Relaxed structures: Hf4Zr3N7

Shear strain was applied to Hf4Zr3N7 between [0001] and [1-100]. The strain is the decrease of the right angle between them, in hundredths of a radian. Indices refer to the conventional cell of the ordered crystal (R-3m). On the cubic axes of the simpler crystal in which Zr and Hf aren't told apart, [0001] is of the type <111> and [1-100] is of the type <211>. Only the atoms relaxed in the strained cells.

Hf4Zr3N7 (R-3m), relaxed in r2SCAN (VASP):
{"group": "R-3m", "cell": {"a": 3.209, "c": 55.333}, "sites": [["Hf", "6c", 0, 0, 0.2144], ["Hf", "6c", 0, 0, 0.3573], ["N", "3a", 0, 0, 0], ["N", "6c", 0, 0, 0.1415], ["N", "6c", 0, 0, 0.2873], ["N", "6c", 0, 0, 0.4296], ["Zr", "3b", 0, 0, 0.5], ["Zr", "6c", 0, 0, 0.071]]}

Hf4Zr3N7 (R-3m), relaxed in PBEsol (VASP):
{"group": "R-3m", "cell": {"a": 3.192, "c": 54.909}, "sites": [["Hf", "6c", 0, 0, 0.2144], ["Hf", "6c", 0, 0, 0.3572], ["N", "3a", 0, 0, 0], ["N", "6c", 0, 0, 0.1418], ["N", "6c", 0, 0, 0.287], ["N", "6c", 0, 0, 0.4294], ["Zr", "3b", 0, 0, 0.5], ["Zr", "6c", 0, 0, 0.0711]]}

Hf4Zr3N7 (R-3m), +1.5% shear strain between [0001] and [1-100], relaxed in r2SCAN (VASP):
{"group": "C2/m", "cell": {"a": 5.558, "b": 3.209, "c": 18.508, "beta": 94.88}, "sites": [["Hf", "4i", 0.1426, 0.5, 0.9281], ["Hf", "4i", 0.2144, 0, 0.6431], ["N", "2a", 0, 0, 0], ["N", "4i", 0.07, 0.5, 0.7111], ["N", "4i", 0.1411, 0, 0.4245], ["N", "4i", 0.2123, 0.5, 0.138], ["Zr", "2d", 0, 0.5, 0.5], ["Zr", "4i", 0.0709, 0, 0.213]]}

Hf4Zr3N7 (R-3m), +1.5% shear strain between [0001] and [1-100], relaxed in PBEsol (VASP):
{"group": "C2/m", "cell": {"a": 5.529, "b": 3.192, "c": 18.369, "beta": 94.9}, "sites": [["Hf", "4i", 0.1427, 0.5, 0.9284], ["Hf", "4i", 0.2144, 0, 0.6431], ["N", "2a", 0, 0, 0], ["N", "4i", 0.0703, 0.5, 0.7118], ["N", "4i", 0.1415, 0, 0.4254], ["N", "4i", 0.2128, 0.5, 0.1391], ["Zr", "2d", 0, 0.5, 0.5], ["Zr", "4i", 0.0711, 0, 0.2133]]}

Hf4Zr3N7 (R-3m), +3% shear strain between [0001] and [1-100], relaxed in r2SCAN (VASP):
{"group": "C2/m", "cell": {"a": 5.558, "b": 3.209, "c": 18.482, "beta": 94.03}, "sites": [["Hf", "4i", 0.1425, 0.5, 0.9281], ["Hf", "4i", 0.2144, 0, 0.6431], ["N", "2a", 0, 0, 0], ["N", "4i", 0.0696, 0.5, 0.7111], ["N", "4i", 0.1407, 0, 0.4245], ["N", "4i", 0.212, 0.5, 0.1381], ["Zr", "2d", 0, 0.5, 0.5], ["Zr", "4i", 0.0708, 0, 0.213]]}

Hf4Zr3N7 (R-3m), +3% shear strain between [0001] and [1-100], relaxed in PBEsol (VASP):
{"group": "C2/m", "cell": {"a": 5.529, "b": 3.192, "c": 18.343, "beta": 94.05}, "sites": [["Hf", "4i", 0.1427, 0.5, 0.9284], ["Hf", "4i", 0.2144, 0, 0.6431], ["N", "2a", 0, 0, 0], ["N", "4i", 0.0701, 0.5, 0.7118], ["N", "4i", 0.1412, 0, 0.4254], ["N", "4i", 0.2124, 0.5, 0.1391], ["Zr", "2d", 0, 0.5, 0.5], ["Zr", "4i", 0.071, 0, 0.2133]]}

Hf4Zr3N7 (R-3m), +4.5% shear strain between [0001] and [1-100], relaxed in r2SCAN (VASP):
{"group": "C2/m", "cell": {"a": 5.559, "b": 3.209, "c": 18.457, "beta": 93.18}, "sites": [["Hf", "4i", 0.1424, 0.5, 0.9281], ["Hf", "4i", 0.2144, 0, 0.6431], ["N", "2a", 0, 0, 0], ["N", "4i", 0.0693, 0.5, 0.7111], ["N", "4i", 0.1404, 0, 0.4245], ["N", "4i", 0.2116, 0.5, 0.1381], ["Zr", "2d", 0, 0.5, 0.5], ["Zr", "4i", 0.0707, 0, 0.213]]}

Hf4Zr3N7 (R-3m), +4.5% shear strain between [0001] and [1-100], relaxed in PBEsol (VASP):
{"group": "C2/m", "cell": {"a": 5.53, "b": 3.192, "c": 18.318, "beta": 93.19}, "sites": [["Hf", "4i", 0.1426, 0.5, 0.9284], ["Hf", "4i", 0.2144, 0, 0.6431], ["N", "2a", 0, 0, 0], ["N", "4i", 0.0698, 0.5, 0.7118], ["N", "4i", 0.1409, 0, 0.4254], ["N", "4i", 0.2121, 0.5, 0.1392], ["Zr", "2d", 0, 0.5, 0.5], ["Zr", "4i", 0.0709, 0, 0.2133]]}
